Relaxed structures: CdZnSSe

A uniaxial stress strained CdZnSSe along [010]. Positive strain is tensile. Indices refer to the conventional cell of the ordered crystal (Pmc21). The atoms and the rest of the lattice relaxed, so that the only stress is the imposed one.

CdZnSSe (Pmc21), relaxed in PBEsol (VASP):
{"group": "Pmc2_1", "cell": {"a": 3.994, "b": 7.043, "c": 6.668}, "sites": [["Cd", "2b", 0.5, 0.1633, 0.9868], ["S", "2b", 0.5, 0.1772, 0.6083], ["Se", "2a", 0, 0.3503, 0.1435], ["Zn", "2a", 0, 0.3279, 0.5096]]}

CdZnSSe (Pmc21), -1.2% uniaxial strain along [010], relaxed in PBEsol (VASP):
{"group": "Pmc2_1", "cell": {"a": 4.015, "b": 6.959, "c": 6.688}, "sites": [["Cd", "2b", 0.5, 0.1641, 0.9855], ["S", "2b", 0.5, 0.1789, 0.6087], ["Se", "2a", 0, 0.348, 0.1445], ["Zn", "2a", 0, 0.3277, 0.5096]]}

CdZnSSe (Pmc21), +1.2% uniaxial strain along [010], relaxed in PBEsol (VASP):
{"group": "Pmc2_1", "cell": {"a": 3.974, "b": 7.128, "c": 6.647}, "sites": [["Cd", "2b", 0.5, 0.1632, 0.9883], ["S", "2b", 0.5, 0.175, 0.6079], ["Se", "2a", 0, 0.3531, 0.1425], ["Zn", "2a", 0, 0.3271, 0.5095]]}

CdZnSSe (Pmc21), +2.4% uniaxial strain along [010], relaxed in PBEsol (VASP):
{"group": "Pmc2_1", "cell": {"a": 3.956, "b": 7.212, "c": 6.624}, "sites": [["Cd", "2b", 0.5, 0.163, 0.9899], ["S", "2b", 0.5, 0.173, 0.6076], ["Se", "2a", 0, 0.3555, 0.1415], ["Zn", "2a", 0, 0.3265, 0.5093]]}

CdZnSSe (Pmc21), +2.4% uniaxial strain along [010], other dimensions held, relaxed in PBEsol (VASP):
{"group": "Pmc2_1", "cell": {"a": 3.994, "b": 7.212, "c": 6.668}, "sites": [["Cd", "2b", 0.5, 0.1628, 0.9896], ["S", "2b", 0.5, 0.1745, 0.6079], ["Se", "2a", 0, 0.3537, 0.1415], ["Zn", "2a", 0, 0.3271, 0.5093]]}
